Relaxed structures: LiSiNO

One point defect at a time was put into LiSiNO: N vacancy; Li-on-Si antisite; Li interstitial. The perfect cell has 32 atoms. Its lattice was held, and the atoms relaxed.

A neutral Li interstitial in LiSiNO (Pca21), 32-atom cell, relaxed in PBE:
33
Lattice="0 -5.2349 4.7892 0 5.2349 4.7892 -6.4106 0 -4.7892" pbc="T T T"
N -5.728 0.504 -3.121
Si -5.801 2.109 -2.362
Li -4.012 -0.596 -2.261
N -5.885 -3.179 -0.655
N -5.858 2.079 -0.569
O -4.298 -0.254 -0.317
Li -2.48 0.393 -0.228
Si -5.72 0.441 0.024
Li -4.024 -2.104 0.197
Li -2.489 2.195 1.439
N -0.528 -1.946 1.809
O -2.288 0.213 1.797
N -5.958 0.6 1.752
O -4.336 -2.398 2.149
Li -4.056 -0.499 2.139
O -4.127 2.692 2.169
Li -2.487 -3.075 2.33
Si -0.803 -0.217 2.381
Si -5.668 2.227 2.396
Li -3.104 1.422 3.297
N -0.642 -0.509 4.148
N -0.502 4.626 4.128
Li -4.008 -2.051 4.193
O -4.101 -0.033 4.162
O -2.229 -2.804 4.376
Si -0.767 -2.156 4.722
Si -5.578 0.417 4.724
O -2.246 2.382 4.683
Si -0.774 3.051 4.882
Li -2.418 0.385 5.109
N -0.614 -2.049 6.476
O -2.279 0.169 6.968
Si -0.799 -0.458 7.2
